Relaxed structures: MgTi2O5

The amount of Ga in MgTi2O5 was varied, by putting it in place of one Mg atom in cells of 48 and 32 atoms. In each cell the atoms and the lattice relaxed.

MgTi2O5 (Cmcm), relaxed in r2SCAN+D3(BJ)-ATM:
{"group": "Cmcm", "cell": {"a": 3.724, "b": 9.703, "c": 9.986}, "sites": [["Mg", "4c", 0, 0.1963, 0.75], ["O", "4c", 0, 0.2172, 0.25], ["O", "8f", 0, 0.0466, 0.6132], ["O", "8f", 0, 0.3139, 0.5623], ["Ti", "8f", 0, 0.1328, 0.0672]]}

MgTi2O5 (Cmcm), relaxed in r2SCAN0:
{"group": "Cmcm", "cell": {"a": 3.705, "b": 9.657, "c": 9.948}, "sites": [["Mg", "4c", 0, 0.1952, 0.75], ["O", "4c", 0, 0.2164, 0.25], ["O", "8f", 0, 0.0463, 0.6124], ["O", "8f", 0, 0.3134, 0.562], ["Ti", "8f", 0, 0.133, 0.0671]]}

Ga substituting for Mg in MgTi2O5 (Cmcm), 16.7% Ga, spin-polarized, relaxed in r2SCAN:
{"group": "Amm2", "cell": {"a": 10.035, "b": 11.182, "c": 9.718}, "sites": [["Ga", "2a", 0, 0, 0.5205], ["Mg", "2b", 0.5, 0, 0.1415], ["Mg", "4d", 0, 0.1702, 0.0278], ["Mg", "4e", 0.5, 0.1684, 0.6372], ["O", "2a", 0, 0, 0.1154], ["O", "2b", 0.5, 0, 0.5522], ["O", "4c", 0.1342, 0, 0.3834], ["O", "4c", 0.1928, 0, 0.6464], ["O", "4c", 0.3073, 0, 0.0242], ["O", "4c", 0.3597, 0, 0.2878], ["O", "4d", 0, 0.1544, 0.6037], ["O", "4e", 0.5, 0.1638, 0.051], ["O", "8f", 0.1369, 0.1664, 0.8786], ["O", "8f", 0.1814, 0.1688, 0.1477], ["O", "8f", 0.315, 0.168, 0.52], ["O", "8f", 0.3636, 0.1661, 0.7875], ["Ti", "4c", 0.1807, 0, 0.1985], ["Ti", "4c", 0.3196, 0, 0.4689], ["Ti", "8f", 0.1877, 0.166, 0.7014], ["Ti", "8f", 0.3164, 0.1665, 0.9679]]}

Ga substituting for Mg in MgTi2O5 (Cmcm), 16.7% Ga, spin-polarized, relaxed in PBEsol:
{"group": "Amm2", "cell": {"a": 10.018, "b": 11.168, "c": 9.7}, "sites": [["Ga", "2a", 0, 0, 0.5218], ["Mg", "2b", 0.5, 0, 0.1405], ["Mg", "4d", 0, 0.1702, 0.0286], ["Mg", "4e", 0.5, 0.1684, 0.6362], ["O", "2a", 0, 0, 0.1172], ["O", "2b", 0.5, 0, 0.5508], ["O", "4c", 0.1343, 0, 0.3833], ["O", "4c", 0.1926, 0, 0.6462], ["O", "4c", 0.3072, 0, 0.0241], ["O", "4c", 0.3597, 0, 0.288], ["O", "4d", 0, 0.155, 0.6053], ["O", "4e", 0.5, 0.164, 0.0496], ["O", "8f", 0.1369, 0.1665, 0.8785], ["O", "8f", 0.1822, 0.1687, 0.1477], ["O", "8f", 0.3146, 0.1678, 0.5199], ["O", "8f", 0.3638, 0.1658, 0.7877], ["Ti", "4c", 0.1812, 0, 0.1986], ["Ti", "4c", 0.3189, 0, 0.4691], ["Ti", "8f", 0.1883, 0.1661, 0.7012], ["Ti", "8f", 0.3158, 0.1664, 0.9679]]}

Ga substituting for Mg in MgTi2O5 (Cmcm), 16.7% Ga, spin-polarized, relaxed in r2SCAN+D3(BJ)-ATM:
{"group": "Amm2", "cell": {"a": 10.005, "b": 11.169, "c": 9.696}, "sites": [["Ga", "2a", 0, 0, 0.521], ["Mg", "2b", 0.5, 0, 0.1411], ["Mg", "4d", 0, 0.17, 0.028], ["Mg", "4e", 0.5, 0.1684, 0.637], ["O", "2a", 0, 0, 0.1149], ["O", "2b", 0.5, 0, 0.5527], ["O", "4c", 0.1341, 0, 0.3834], ["O", "4c", 0.1922, 0, 0.6465], ["O", "4c", 0.3075, 0, 0.0239], ["O", "4c", 0.3601, 0, 0.2877], ["O", "4d", 0, 0.1549, 0.6035], ["O", "4e", 0.5, 0.164, 0.0514], ["O", "8f", 0.1366, 0.1664, 0.8787], ["O", "8f", 0.1815, 0.1688, 0.1479], ["O", "8f", 0.3149, 0.1679, 0.5199], ["O", "8f", 0.3638, 0.166, 0.7874], ["Ti", "4c", 0.1808, 0, 0.1985], ["Ti", "4c", 0.3195, 0, 0.4689], ["Ti", "8f", 0.1875, 0.1661, 0.7013], ["Ti", "8f", 0.3164, 0.1665, 0.9679]]}

Ga substituting for Mg in MgTi2O5 (Cmcm), 25% Ga, spin-polarized, relaxed in r2SCAN:
32
Lattice="-1.8605 4.8608 0 5.586 4.8624 0 3.7233 0.0008 -10.0482" pbc="T T T"
O 3.721 3.061 -9.478
Ti 5.587 3.559 -9.409
Ti 7.447 8.438 -9.411
O 5.591 7.916 -9.298
O 3.73 0.489 -8.886
O 5.576 5.295 -8.915
Ga 3.724 1.811 -7.536
O 2.004 2.629 -7.536
O 5.448 2.615 -7.536
Mg 5.588 6.735 -7.536
O 1.869 5.35 -6.186
O 5.576 5.295 -6.157
O 5.591 7.916 -5.775
Ti 1.861 3.576 -5.661
Ti 5.587 3.559 -5.664
O 3.721 3.061 -5.594
O 1.843 1.851 -4.399
Ti 5.588 6.147 -4.377
O 3.743 6.684 -4.386
Ti 1.862 6.209 -4.317
O 1.825 4.435 -3.912
O 5.625 4.413 -3.883
Mg 1.861 2.976 -2.525
O 1.863 6.994 -2.521
O 5.586 6.995 -2.503
Mg 3.724 7.838 -2.5
O 1.901 4.412 -1.141
O 3.688 9.296 -1.112
Ti -0.001 1.348 -0.707
O 1.88 1.823 -0.638
Ti 1.865 6.146 -0.647
O 3.706 6.712 -0.625

Ga substituting for Mg in MgTi2O5 (Cmcm), 25% Ga, spin-polarized, relaxed in PBEsol (doubtful):
32
Lattice="-1.8587 4.8486 0 5.58 4.85 0 3.7194 0.0007 -10.0323" pbc="T T T"
O 3.716 3.053 -9.454
Ti 5.583 3.552 -9.402
Ti 7.437 8.419 -9.402
O 5.586 7.9 -9.29
O 3.724 0.482 -8.869
O 5.572 5.279 -8.899
Ga 3.721 1.824 -7.524
O 1.993 2.638 -7.524
O 5.451 2.623 -7.524
Mg 5.582 6.726 -7.524
O 1.865 5.331 -6.18
O 5.572 5.279 -6.15
O 5.586 7.9 -5.758
O 3.716 3.053 -5.594
Ti 1.857 3.569 -5.646
Ti 5.583 3.552 -5.646
O 1.843 1.846 -4.398
Ti 5.582 6.138 -4.373
O 3.737 6.669 -4.386
Ti 1.86 6.197 -4.319
O 1.828 4.421 -3.908
O 5.614 4.4 -3.877
Mg 1.859 2.956 -2.52
O 1.86 6.954 -2.515
O 5.58 6.955 -2.501
Mg 3.72 7.805 -2.496
O 1.894 4.399 -1.139
O 3.689 9.271 -1.108
Ti 0 1.348 -0.697
O 1.876 1.82 -0.63
Ti 1.863 6.137 -0.643
O 3.704 6.696 -0.618

Ga substituting for Mg in MgTi2O5 (Cmcm), 25% Ga, spin-polarized, relaxed in r2SCAN+D3(BJ)-ATM:
32
Lattice="-1.8584 4.8499 0 5.5798 4.8516 0 3.7191 0.0009 -10.0176" pbc="T T T"
O 3.717 3.055 -9.444
Ti 5.582 3.551 -9.379
Ti 7.438 8.419 -9.381
O 5.584 7.9 -9.272
O 3.725 0.488 -8.858
O 5.57 5.285 -8.885
Ga 3.72 1.813 -7.513
O 1.997 2.622 -7.513
O 5.447 2.607 -7.513
Mg 5.582 6.723 -7.513
O 1.867 5.338 -6.169
O 5.57 5.285 -6.142
O 5.584 7.9 -5.754
O 3.717 3.055 -5.583
Ti 1.858 3.567 -5.645
Ti 5.582 3.551 -5.647
O 1.842 1.844 -4.386
Ti 5.582 6.135 -4.363
O 3.737 6.667 -4.373
Ti 1.86 6.194 -4.304
O 1.824 4.423 -3.897
O 5.618 4.402 -3.868
Mg 1.859 2.967 -2.516
O 1.861 6.982 -2.512
O 5.58 6.983 -2.497
Mg 3.72 7.818 -2.492
O 1.899 4.401 -1.14
O 3.685 9.274 -1.112
Ti -0.001 1.343 -0.705
O 1.877 1.816 -0.636
Ti 1.863 6.134 -0.646
O 3.703 6.695 -0.623
